Relaxed structures: In2GaAl2N5

In In2GaAl2N5, every In atom was replaced by B, Sc, Lu or Tl. Each began in the structure of In2GaAl2N5, and the atoms and the lattice relaxed within its symmetry.

In2GaAl2N5 (I-4m2), relaxed in TM (VASP):
{"group": "I-4m2", "cell": {"a": 3.275, "c": 23.331}, "sites": [["Al", "4e", 0, 0, 0.2069], ["Ga", "2a", 0, 0, 0], ["In", "4e", 0, 0, 0.3946], ["N", "2d", 0, 0.5, 0.75], ["N", "4f", 0, 0.5, 0.1648], ["N", "4f", 0, 0.5, 0.5463]]}

B2GaAl2N5 (I-4m2), relaxed in PBEsol (our DFT code):
{"group": "I-4m2", "cell": {"a": 2.859, "c": 21.151}, "sites": [["Al", "4e", 0, 0, 0.1947], ["B", "4e", 0, 0, 0.4013], ["Ga", "2a", 0, 0, 0], ["N", "2d", 0, 0.5, 0.75], ["N", "4f", 0, 0.5, 0.1389], ["N", "4f", 0, 0.5, 0.5593]]}

B2GaAl2N5 (I-4m2), relaxed in TM (VASP):
{"group": "I-4m2", "cell": {"a": 2.858, "c": 21.166}, "sites": [["Al", "4e", 0, 0, 0.1949], ["B", "4e", 0, 0, 0.4009], ["Ga", "2a", 0, 0, 0], ["N", "2d", 0, 0.5, 0.75], ["N", "4f", 0, 0.5, 0.1394], ["N", "4f", 0, 0.5, 0.5597]]}

Sc2GaAl2N5 (I-4m2), relaxed in PBEsol (our DFT code):
{"group": "I-4m2", "cell": {"a": 3.245, "c": 22.969}, "sites": [["Al", "4e", 0, 0, 0.205], ["Ga", "2a", 0, 0, 0], ["N", "2d", 0, 0.5, 0.75], ["N", "4f", 0, 0.5, 0.1598], ["N", "4f", 0, 0.5, 0.5487], ["Sc", "4e", 0, 0, 0.396]]}

Sc2GaAl2N5 (I-4m2), relaxed in TM (VASP):
{"group": "I-4m2", "cell": {"a": 3.255, "c": 23.022}, "sites": [["Al", "4e", 0, 0, 0.2057], ["Ga", "2a", 0, 0, 0], ["N", "2d", 0, 0.5, 0.75], ["N", "4f", 0, 0.5, 0.1611], ["N", "4f", 0, 0.5, 0.5487], ["Sc", "4e", 0, 0, 0.3954]]}

Lu2GaAl2N5 (I-4m2), relaxed in PBEsol (our DFT code):
{"group": "I-4m2", "cell": {"a": 3.326, "c": 23.241}, "sites": [["Al", "4e", 0, 0, 0.2075], ["Ga", "2a", 0, 0, 0], ["Lu", "4e", 0, 0, 0.3945], ["N", "2d", 0, 0.5, 0.75], ["N", "4f", 0, 0.5, 0.1643], ["N", "4f", 0, 0.5, 0.5469]]}

Lu2GaAl2N5 (I-4m2), relaxed in TM (VASP):
{"group": "I-4m2", "cell": {"a": 3.33, "c": 23.31}, "sites": [["Al", "4e", 0, 0, 0.208], ["Ga", "2a", 0, 0, 0], ["Lu", "4e", 0, 0, 0.3941], ["N", "2d", 0, 0.5, 0.75], ["N", "4f", 0, 0.5, 0.1654], ["N", "4f", 0, 0.5, 0.5469]]}

Tl2GaAl2N5 (I-4m2), relaxed in PBEsol (our DFT code):
{"group": "I-4m2", "cell": {"a": 3.313, "c": 23.806}, "sites": [["Al", "4e", 0, 0, 0.2083], ["Ga", "2a", 0, 0, 0], ["N", "2d", 0, 0.5, 0.75], ["N", "4f", 0, 0.5, 0.1681], ["N", "4f", 0, 0.5, 0.5439], ["Tl", "4e", 0, 0, 0.3941]]}

Tl2GaAl2N5 (I-4m2), relaxed in TM (VASP):
{"group": "I-4m2", "cell": {"a": 3.313, "c": 23.883}, "sites": [["Al", "4e", 0, 0, 0.2088], ["Ga", "2a", 0, 0, 0], ["N", "2d", 0, 0.5, 0.75], ["N", "4f", 0, 0.5, 0.1692], ["N", "4f", 0, 0.5, 0.5439], ["Tl", "4e", 0, 0, 0.3935]]}

Sc2GaAl2N5 (I-4m2), held on the lattice of In2GaAl2N5, relaxed in r2SCAN (our DFT code):
{"group": "I-4m2", "cell": {"a": 3.273, "c": 23.343}, "sites": [["Al", "4e", 0, 0, 0.2052], ["Ga", "2a", 0, 0, 0], ["N", "2d", 0, 0.5, 0.75], ["N", "4f", 0, 0.5, 0.1601], ["N", "4f", 0, 0.5, 0.5486], ["Sc", "4e", 0, 0, 0.3959]]}

Sc2GaAl2N5 (I-4m2), held on the lattice of In2GaAl2N5, relaxed in PBEsol (our DFT code):
{"group": "I-4m2", "cell": {"a": 3.277, "c": 23.266}, "sites": [["Al", "4e", 0, 0, 0.2049], ["Ga", "2a", 0, 0, 0], ["N", "2d", 0, 0.5, 0.75], ["N", "4f", 0, 0.5, 0.1595], ["N", "4f", 0, 0.5, 0.5488], ["Sc", "4e", 0, 0, 0.3961]]}

Sc2GaAl2N5 (I-4m2), held on the lattice of In2GaAl2N5, relaxed in TM (VASP):
{"group": "I-4m2", "cell": {"a": 3.275, "c": 23.331}, "sites": [["Al", "4e", 0, 0, 0.2056], ["Ga", "2a", 0, 0, 0], ["N", "2d", 0, 0.5, 0.75], ["N", "4f", 0, 0.5, 0.1609], ["N", "4f", 0, 0.5, 0.5488], ["Sc", "4e", 0, 0, 0.3954]]}
